Relaxed structures: V2Ti2MoC5

One point defect at a time was put into V2Ti2MoC5: C vacancy (site 2 of 5); Ti-on-V antisite (site 2 of 2). The perfect cell has 40 atoms. Its lattice was held, and the atoms relaxed.

V2Ti2MoC5 (R3m), relaxed in r2SCAN:
{"group": "R3m", "cell": {"a": 3.006, "c": 36.996}, "sites": [["C", "3a", 0, 0, 0.0008], ["C", "3a", 0, 0, 0.2027], ["C", "3a", 0, 0, 0.3981], ["C", "3a", 0, 0, 0.5991], ["C", "3a", 0, 0, 0.7996], ["Mo", "3a", 0, 0, 0.5013], ["Ti", "3a", 0, 0, 0.0983], ["Ti", "3a", 0, 0, 0.3005], ["V", "3a", 0, 0, 0.6993], ["V", "3a", 0, 0, 0.9002]]}

V2Ti2MoC5 (R3m), relaxed in PBEsol:
{"group": "R3m", "cell": {"a": 2.984, "c": 36.747}, "sites": [["C", "3a", 0, 0, 0.0009], ["C", "3a", 0, 0, 0.2027], ["C", "3a", 0, 0, 0.398], ["C", "3a", 0, 0, 0.5991], ["C", "3a", 0, 0, 0.7995], ["Mo", "3a", 0, 0, 0.5012], ["Ti", "3a", 0, 0, 0.0983], ["Ti", "3a", 0, 0, 0.3005], ["V", "3a", 0, 0, 0.6992], ["V", "3a", 0, 0, 0.9005]]}

A neutral C vacancy (site 2 of 5) in V2Ti2MoC5 (R3m), 40-atom cell, relaxed in r2SCAN:
{"group": "R3m", "cell": {"a": 6.012, "c": 36.996}, "sites": [["C", "3a", 0, 0, 0], ["C", "3a", 0, 0, 0.201], ["C", "3a", 0, 0, 0.602], ["C", "3a", 0, 0, 0.7977], ["C", "9b", 0.0003, 0.5002, 0.1999], ["C", "9b", 0.0011, 0.5005, 0.9994], ["C", "9b", 0.0015, 0.5008, 0.6019], ["C", "9b", 0.1673, 0.3347, 0.7341], ["C", "9b", 0.1686, 0.3372, 0.1293], ["Mo", "3a", 0, 0, 0.4984], ["Mo", "9b", 0.1737, 0.3474, 0.8318], ["Ti", "3a", 0, 0, 0.7005], ["Ti", "3a", 0, 0, 0.9011], ["Ti", "9b", 0.009, 0.5045, 0.6983], ["Ti", "9b", 0.1667, 0.3334, 0.2357], ["V", "3a", 0, 0, 0.0974], ["V", "3a", 0, 0, 0.3019], ["V", "9b", 0.0026, 0.5013, 0.3007], ["V", "9b", 0.1759, 0.3519, 0.4355]]}

A neutral C vacancy (site 2 of 5) in V2Ti2MoC5 (R3m), 40-atom cell, relaxed in PBEsol:
{"group": "R3m", "cell": {"a": 5.969, "c": 36.747}, "sites": [["C", "3a", 0, 0, 0.2009], ["C", "3a", 0, 0, 0.602], ["C", "3a", 0, 0, 0.7976], ["C", "3a", 0, 0, 0.9999], ["C", "9b", 0.0003, 0.5002, 0.2001], ["C", "9b", 0.0007, 0.5004, 0.9993], ["C", "9b", 0.0014, 0.5007, 0.602], ["C", "9b", 0.1672, 0.3344, 0.734], ["C", "9b", 0.168, 0.3361, 0.1293], ["Mo", "3a", 0, 0, 0.4981], ["Mo", "9b", 0.172, 0.344, 0.8319], ["Ti", "3a", 0, 0, 0.7003], ["Ti", "3a", 0, 0, 0.9014], ["Ti", "9b", 0.0088, 0.5044, 0.6984], ["Ti", "9b", 0.1668, 0.3336, 0.2357], ["V", "3a", 0, 0, 0.0976], ["V", "3a", 0, 0, 0.3017], ["V", "9b", 0.0025, 0.5012, 0.3007], ["V", "9b", 0.1758, 0.3517, 0.4352]]}

A neutral Ti-on-V antisite (site 2 of 2) in V2Ti2MoC5 (R3m), 40-atom cell, relaxed in r2SCAN:
40
Lattice="-3.0059 5.2064 0 -3.0059 -5.2064 0 0 3.471 12.332" pbc="T T T"
C -3.011 0.026 0.018
C -0.008 0.004 0.034
C -4.495 2.595 0.018
C -1.529 2.594 0.018
Ti -3.009 -1.734 1.215
V -4.507 0.867 1.21
V -1.507 0.869 1.213
V -3.004 3.469 1.21
C -3.01 -3.493 2.422
C -4.527 -0.858 2.42
C -1.487 -0.854 2.422
C -3.002 1.733 2.405
Ti -4.497 2.596 3.644
Ti -3.01 0.001 3.667
Ti -1.506 2.605 3.667
Ti -3.008 5.207 3.678
C -3.011 -1.733 4.95
C -4.502 0.863 4.89
C -2.999 3.467 4.89
C -1.505 0.868 4.972
Mo -5.906 1.738 6.22
Mo -3.074 1.774 6.202
Mo -4.458 4.245 6.22
Mo -1.586 4.386 6.229
C -3.014 0.003 7.482
C -1.51 2.608 7.482
C -3.027 5.218 7.52
C -4.529 2.614 7.551
V -1.472 0.849 8.625
V -4.53 0.932 8.646
V -3.073 3.456 8.646
V -3.024 -1.725 8.68
C -3.014 1.74 9.823
C -4.526 4.347 9.843
C -1.508 4.341 9.818
C -3.022 6.952 9.843
Ti -3.012 0.004 11.112
Ti -4.528 2.614 11.119
Ti -1.51 2.606 11.112
Ti -3.012 5.21 11.084

A neutral Ti-on-V antisite (site 2 of 2) in V2Ti2MoC5 (R3m), 40-atom cell, relaxed in PBEsol:
40
Lattice="-2.9844 5.1691 0 -2.9844 -5.1691 0 0 3.4461 12.2489" pbc="T T T"
C -2.989 0.026 0.019
C -0.008 0.004 0.035
C -4.463 2.576 0.02
C -1.517 2.575 0.019
Ti -2.989 -1.721 1.205
V -4.477 0.862 1.202
V -1.498 0.865 1.202
V -2.985 3.446 1.202
C -2.99 -3.467 2.404
C -4.497 -0.85 2.401
C -1.477 -0.847 2.404
C -2.983 1.722 2.386
Ti -2.99 0.003 3.637
Ti -4.469 2.58 3.623
Ti -1.498 2.587 3.637
Ti -2.987 5.17 3.654
C -2.994 -1.718 4.912
C -4.472 0.859 4.858
C -1.496 0.863 4.935
C -2.98 3.442 4.858
Mo -5.884 1.723 6.18
Mo -3.045 1.757 6.159
Mo -4.434 4.233 6.18
Mo -1.562 4.347 6.175
C -2.99 0.002 7.435
C -1.498 2.588 7.435
C -4.491 2.593 7.492
C -3.001 5.178 7.469
V -2.988 -1.722 8.621
V -1.466 0.846 8.587
V -4.499 0.915 8.592
V -3.042 3.438 8.592
C -1.497 4.31 9.75
C -2.988 1.725 9.758
C -4.492 4.315 9.778
C -2.999 6.901 9.778
Ti -2.99 0.002 11.037
Ti -4.492 2.593 11.042
Ti -1.498 2.588 11.037
Ti -2.99 5.172 11.012
